Relaxed structures: TaTi3C4

One point defect at a time was put into TaTi3C4: C vacancy (next to 1 Ta and 5 Ti); Ta vacancy. The perfect cell has 48 atoms. Its lattice was held, and the atoms relaxed.

A neutral C vacancy (next to 1 Ta and 5 Ti) in TaTi3C4 (Cmmm), 48-atom cell, relaxed in r2SCAN:
47
Lattice="3.0866 -4.3604 6.1801 3.0866 4.3604 6.1801 -6.1732 0 6.1801" pbc="T T T"
C -1.531 -0.001 1.543
Ti 0 0.021 3.09
C -1.535 -0.015 4.645
C 1.531 -0.001 4.637
Ti 1.532 2.178 4.642
Ti 1.566 -2.182 4.662
C -0.008 -2.17 6.182
C 3.079 -2.189 6.177
Ti -0.01 -0.013 6.177
Ta -3.087 0.104 6.18
C 0.008 2.172 6.183
Ti 1.555 -2.182 7.718
C -4.638 -0.015 7.715
C -1.536 -0.015 7.716
C 1.532 0 7.724
Ti -1.525 2.179 7.725
Ti 1.521 2.178 7.698
Ti -1.455 -2.172 7.808
C -3.084 -2.19 9.264
C -0.015 -2.172 9.25
C 3.087 -2.192 9.27
Ta -3.093 -0.027 9.252
Ti 0.006 0.027 9.291
Ta 3.087 -0.025 9.27
C -3.071 2.188 9.29
C -0.003 2.17 9.276
C 3.087 2.19 9.27
Ta 0.007 4.334 9.288
Ti -1.632 2.188 10.732
Ti 1.619 2.186 10.738
Ti -1.562 -2.181 10.815
Ti 1.565 -2.182 10.796
C -1.521 0.02 10.825
C 1.519 0.019 10.824
C 4.641 0 10.817
C -1.55 4.345 10.824
C 0 -2.179 12.36
Ti 0 -0.119 12.36
Ta -3.068 0.015 12.362
Ta 3.068 0.015 12.358
C -3.079 2.19 12.358
Ti -3.076 4.348 12.363
Ti -1.565 -2.182 13.924
C -1.519 0.019 13.896
C 1.521 0.02 13.895
Ti -1.619 2.186 13.983
Ti -0.006 0.027 15.43

A neutral C vacancy (next to 1 Ta and 5 Ti) in TaTi3C4 (Cmmm), 48-atom cell, relaxed in PBEsol:
47
Lattice="3.0642 -4.3303 6.1368 3.0642 4.3303 6.1368 -6.1285 0 6.1368" pbc="T T T"
C -1.514 -0.001 1.533
Ti 0 0.019 3.068
Ti 1.552 -2.167 4.626
C -1.518 -0.014 4.613
C 1.514 -0.001 4.604
Ti 1.52 2.163 4.608
C -0.008 -2.151 6.139
C 3.058 -2.178 6.135
Ti -0.01 -0.012 6.135
Ta -3.064 0.094 6.137
C 0.007 2.153 6.139
Ti 1.512 2.163 7.648
Ti -1.449 -2.158 7.75
Ti 1.544 -2.167 7.665
C -4.611 -0.014 7.661
C -1.518 -0.014 7.663
C 1.515 0 7.67
Ti -1.516 2.164 7.67
C -3.061 -2.179 9.199
C -0.014 -2.153 9.187
C 3.064 -2.181 9.205
Ta -3.07 -0.024 9.188
Ti 0.005 0.024 9.225
Ta 3.064 -0.022 9.205
C -3.05 2.177 9.223
C -0.003 2.151 9.211
C 3.064 2.178 9.205
Ta 0.006 4.306 9.223
Ti -1.549 -2.166 10.74
Ti 1.552 -2.167 10.723
C -1.505 0.019 10.748
C 1.503 0.019 10.749
C 4.613 0 10.741
Ti -1.615 2.173 10.661
Ti 1.603 2.17 10.667
C -1.546 4.316 10.747
C 0 -2.161 12.274
Ti 0 -0.111 12.274
Ta -3.047 0.014 12.275
Ta 3.047 0.014 12.272
C -3.056 2.179 12.271
Ti -3.054 4.319 12.276
Ti -1.552 -2.167 13.824
C -1.503 0.019 13.799
C 1.505 0.019 13.8
Ti -1.603 2.17 13.88
Ti -0.005 0.024 15.323

A neutral Ta vacancy in TaTi3C4 (Cmmm), 48-atom cell, relaxed in r2SCAN:
{"group": "C2/m", "cell": {"a": 13.816, "b": 8.721, "c": 8.735, "beta": 108.49}, "sites": [["C", "4g", 0, 0.251, 0], ["C", "4h", 0, 0.2419, 0.5], ["C", "4i", 0.0003, 0, 0.7491], ["C", "4i", 0.0012, 0.5, 0.758], ["C", "4i", 0.166, 0, 0.5821], ["C", "4i", 0.1662, 0.5, 0.0825], ["C", "4i", 0.1665, 0, 0.0842], ["C", "4i", 0.1739, 0.5, 0.5874], ["C", "8j", 0.1648, 0.2503, 0.3342], ["C", "8j", 0.1668, 0.2519, 0.8316], ["Ta", "2a", 0, 0, 0], ["Ta", "4i", 0.1642, 0.5, 0.3387], ["Ta", "4i", 0.1678, 0, 0.8319], ["Ti", "2b", 0, 0.5, 0], ["Ti", "2c", 0, 0, 0.5], ["Ti", "4i", 0.1645, 0, 0.3335], ["Ti", "4i", 0.1649, 0.5, 0.828], ["Ti", "8j", 0.0006, 0.2548, 0.745], ["Ti", "8j", 0.1642, 0.2539, 0.5816], ["Ti", "8j", 0.1656, 0.2506, 0.0837]]}

A neutral Ta vacancy in TaTi3C4 (Cmmm), 48-atom cell, relaxed in PBEsol:
{"group": "C2/m", "cell": {"a": 13.719, "b": 8.661, "c": 8.673, "beta": 108.51}, "sites": [["C", "4g", 0, 0.2516, 0], ["C", "4h", 0, 0.243, 0.5], ["C", "4i", 0.0003, 0, 0.2519], ["C", "4i", 0.0014, 0.5, 0.757], ["C", "4i", 0.1657, 0.5, 0.0818], ["C", "4i", 0.1658, 0, 0.5813], ["C", "4i", 0.1671, 0, 0.085], ["C", "4i", 0.1724, 0.5, 0.5874], ["C", "8j", 0.1652, 0.2496, 0.3341], ["C", "8j", 0.1668, 0.2523, 0.832], ["Ta", "2a", 0, 0, 0], ["Ta", "4i", 0.1646, 0.5, 0.3381], ["Ta", "4i", 0.1676, 0, 0.8321], ["Ti", "2b", 0, 0.5, 0], ["Ti", "2c", 0, 0, 0.5], ["Ti", "4i", 0.1647, 0, 0.3333], ["Ti", "4i", 0.1653, 0.5, 0.8289], ["Ti", "8j", 0.0005, 0.2541, 0.7458], ["Ti", "8j", 0.1647, 0.2535, 0.582], ["Ti", "8j", 0.1659, 0.2505, 0.0836]]}
